Relaxed structures: Hg5SSeTe3

In Hg5SSeTe3, every Hg atom was replaced by Mg or Cd. Each began in the structure of Hg5SSeTe3, and the atoms and the lattice relaxed within its symmetry.

Hg5SSeTe3 (R3m), relaxed in r2SCAN+D3(BJ)-ATM (our DFT code):
{"group": "R3m", "cell": {"a": 4.486, "c": 54.941}, "sites": [["Hg", "3a", 0, 0, 0.0006], ["Hg", "3a", 0, 0, 0.205], ["Hg", "3a", 0, 0, 0.397], ["Hg", "3a", 0, 0, 0.5967], ["Hg", "3a", 0, 0, 0.8013], ["S", "3a", 0, 0, 0.2514], ["Se", "3a", 0, 0, 0.0489], ["Te", "3a", 0, 0, 0.4485], ["Te", "3a", 0, 0, 0.6482], ["Te", "3a", 0, 0, 0.8523]]}

Hg5SSeTe3 (R3m), relaxed in SCAN+rVV10 (VASP):
{"group": "R3m", "cell": {"a": 4.451, "c": 54.426}, "sites": [["Hg", "3a", 0, 0, 0.0003], ["Hg", "3a", 0, 0, 0.2042], ["Hg", "3a", 0, 0, 0.3977], ["Hg", "3a", 0, 0, 0.5972], ["Hg", "3a", 0, 0, 0.8014], ["S", "3a", 0, 0, 0.251], ["Se", "3a", 0, 0, 0.0489], ["Te", "3a", 0, 0, 0.4489], ["Te", "3a", 0, 0, 0.6484], ["Te", "3a", 0, 0, 0.8521]]}

Hg5SSeTe3 (R3m), relaxed in HISS (our DFT code):
{"group": "R3m", "cell": {"a": 4.473, "c": 54.639}, "sites": [["Hg", "3a", 0, 0, 0.1988], ["Hg", "3a", 0, 0, 0.4029], ["Hg", "3a", 0, 0, 0.6026], ["Hg", "3a", 0, 0, 0.7955], ["Hg", "3a", 0, 0, 0.9994], ["S", "3a", 0, 0, 0.749], ["Se", "3a", 0, 0, 0.951], ["Te", "3a", 0, 0, 0.1478], ["Te", "3a", 0, 0, 0.3516], ["Te", "3a", 0, 0, 0.5513]]}

Hg5SSeTe3 (R3m), relaxed in rev-vdW-DF2 (CP2K):
{"group": "R3m", "cell": {"a": 4.563, "c": 55.977}, "sites": [["Hg", "3a", 0, 0, 0.0007], ["Hg", "3a", 0, 0, 0.2055], ["Hg", "3a", 0, 0, 0.3967], ["Hg", "3a", 0, 0, 0.5964], ["Hg", "3a", 0, 0, 0.8014], ["S", "3a", 0, 0, 0.2516], ["Se", "3a", 0, 0, 0.0489], ["Te", "3a", 0, 0, 0.4484], ["Te", "3a", 0, 0, 0.6481], ["Te", "3a", 0, 0, 0.8524]]}

Mg5SSeTe3 (R3m), relaxed in r2SCAN+D3(BJ)-ATM (our DFT code):
{"group": "R3m", "cell": {"a": 4.356, "c": 53.687}, "sites": [["Mg", "3a", 0, 0, 0.0012], ["Mg", "3a", 0, 0, 0.2062], ["Mg", "3a", 0, 0, 0.3961], ["Mg", "3a", 0, 0, 0.5962], ["Mg", "3a", 0, 0, 0.8011], ["S", "3a", 0, 0, 0.2515], ["Se", "3a", 0, 0, 0.049], ["Te", "3a", 0, 0, 0.4479], ["Te", "3a", 0, 0, 0.6479], ["Te", "3a", 0, 0, 0.8528]]}

Mg5SSeTe3 (R3m), relaxed in SCAN+rVV10 (VASP):
{"group": "R3m", "cell": {"a": 4.355, "c": 53.693}, "sites": [["Mg", "3a", 0, 0, 0.0012], ["Mg", "3a", 0, 0, 0.2062], ["Mg", "3a", 0, 0, 0.3962], ["Mg", "3a", 0, 0, 0.5962], ["Mg", "3a", 0, 0, 0.8011], ["S", "3a", 0, 0, 0.2515], ["Se", "3a", 0, 0, 0.0489], ["Te", "3a", 0, 0, 0.4479], ["Te", "3a", 0, 0, 0.6479], ["Te", "3a", 0, 0, 0.8528]]}

Mg5SSeTe3 (R3m), relaxed in HISS (our DFT code):
{"group": "R3m", "cell": {"a": 4.366, "c": 53.84}, "sites": [["Mg", "3a", 0, 0, 0.0012], ["Mg", "3a", 0, 0, 0.2061], ["Mg", "3a", 0, 0, 0.3962], ["Mg", "3a", 0, 0, 0.5963], ["Mg", "3a", 0, 0, 0.8011], ["S", "3a", 0, 0, 0.2514], ["Se", "3a", 0, 0, 0.0489], ["Te", "3a", 0, 0, 0.448], ["Te", "3a", 0, 0, 0.648], ["Te", "3a", 0, 0, 0.8528]]}

Cd5SSeTe3 (R3m), relaxed in r2SCAN+D3(BJ)-ATM (our DFT code):
{"group": "R3m", "cell": {"a": 4.461, "c": 54.697}, "sites": [["Cd", "3a", 0, 0, 0.1989], ["Cd", "3a", 0, 0, 0.4035], ["Cd", "3a", 0, 0, 0.6033], ["Cd", "3a", 0, 0, 0.7947], ["Cd", "3a", 0, 0, 0.9992], ["S", "3a", 0, 0, 0.7484], ["Se", "3a", 0, 0, 0.9509], ["Te", "3a", 0, 0, 0.1475], ["Te", "3a", 0, 0, 0.3519], ["Te", "3a", 0, 0, 0.5517]]}

Cd5SSeTe3 (R3m), relaxed in SCAN+rVV10 (VASP):
{"group": "R3m", "cell": {"a": 4.451, "c": 54.527}, "sites": [["Cd", "3a", 0, 0, 0.0006], ["Cd", "3a", 0, 0, 0.2053], ["Cd", "3a", 0, 0, 0.3967], ["Cd", "3a", 0, 0, 0.5968], ["Cd", "3a", 0, 0, 0.8008], ["S", "3a", 0, 0, 0.2518], ["Se", "3a", 0, 0, 0.049], ["Te", "3a", 0, 0, 0.4483], ["Te", "3a", 0, 0, 0.6483], ["Te", "3a", 0, 0, 0.8524]]}

Cd5SSeTe3 (R3m), relaxed in HISS (our DFT code):
{"group": "R3m", "cell": {"a": 4.459, "c": 54.747}, "sites": [["Cd", "3a", 0, 0, 0.0008], ["Cd", "3a", 0, 0, 0.2051], ["Cd", "3a", 0, 0, 0.3968], ["Cd", "3a", 0, 0, 0.5967], ["Cd", "3a", 0, 0, 0.8011], ["S", "3a", 0, 0, 0.2513], ["Se", "3a", 0, 0, 0.049], ["Te", "3a", 0, 0, 0.4484], ["Te", "3a", 0, 0, 0.6482], ["Te", "3a", 0, 0, 0.8524]]}

Cd5SSeTe3 (R3m), relaxed in rev-vdW-DF2 (CP2K):
{"group": "R3m", "cell": {"a": 4.519, "c": 55.432}, "sites": [["Cd", "3a", 0, 0, 0.0007], ["Cd", "3a", 0, 0, 0.2054], ["Cd", "3a", 0, 0, 0.3967], ["Cd", "3a", 0, 0, 0.5965], ["Cd", "3a", 0, 0, 0.8012], ["S", "3a", 0, 0, 0.2516], ["Se", "3a", 0, 0, 0.049], ["Te", "3a", 0, 0, 0.4483], ["Te", "3a", 0, 0, 0.6481], ["Te", "3a", 0, 0, 0.8525]]}

Cd5SSeTe3 (R3m), held on the lattice of Hg5SSeTe3, relaxed in r2SCAN+D3(BJ)-ATM (our DFT code):
{"group": "R3m", "cell": {"a": 4.486, "c": 54.94}, "sites": [["Cd", "3a", 0, 0, 0.0008], ["Cd", "3a", 0, 0, 0.2052], ["Cd", "3a", 0, 0, 0.3968], ["Cd", "3a", 0, 0, 0.5966], ["Cd", "3a", 0, 0, 0.8011], ["S", "3a", 0, 0, 0.2515], ["Se", "3a", 0, 0, 0.0491], ["Te", "3a", 0, 0, 0.4484], ["Te", "3a", 0, 0, 0.6482], ["Te", "3a", 0, 0, 0.8525]]}

Cd5SSeTe3 (R3m), held on the lattice of Hg5SSeTe3, relaxed in SCAN+rVV10 (VASP):
{"group": "R3m", "cell": {"a": 4.45, "c": 54.429}, "sites": [["Cd", "3a", 0, 0, 0.0005], ["Cd", "3a", 0, 0, 0.2053], ["Cd", "3a", 0, 0, 0.3967], ["Cd", "3a", 0, 0, 0.5967], ["Cd", "3a", 0, 0, 0.8009], ["S", "3a", 0, 0, 0.2518], ["Se", "3a", 0, 0, 0.049], ["Te", "3a", 0, 0, 0.4483], ["Te", "3a", 0, 0, 0.6483], ["Te", "3a", 0, 0, 0.8524]]}

Cd5SSeTe3 (R3m), held on the lattice of Hg5SSeTe3, relaxed in HISS (our DFT code):
{"group": "R3m", "cell": {"a": 4.473, "c": 54.633}, "sites": [["Cd", "3a", 0, 0, 0.0007], ["Cd", "3a", 0, 0, 0.205], ["Cd", "3a", 0, 0, 0.3968], ["Cd", "3a", 0, 0, 0.5966], ["Cd", "3a", 0, 0, 0.801], ["S", "3a", 0, 0, 0.2514], ["Se", "3a", 0, 0, 0.0491], ["Te", "3a", 0, 0, 0.4485], ["Te", "3a", 0, 0, 0.6483], ["Te", "3a", 0, 0, 0.8525]]}

Cd5SSeTe3 (R3m), held on the lattice of Hg5SSeTe3, relaxed in rev-vdW-DF2 (CP2K):
{"group": "R3m", "cell": {"a": 4.562, "c": 55.971}, "sites": [["Cd", "3a", 0, 0, 0.1988], ["Cd", "3a", 0, 0, 0.4034], ["Cd", "3a", 0, 0, 0.6033], ["Cd", "3a", 0, 0, 0.7947], ["Cd", "3a", 0, 0, 0.9993], ["S", "3a", 0, 0, 0.7486], ["Se", "3a", 0, 0, 0.951], ["Te", "3a", 0, 0, 0.1475], ["Te", "3a", 0, 0, 0.3518], ["Te", "3a", 0, 0, 0.5516]]}
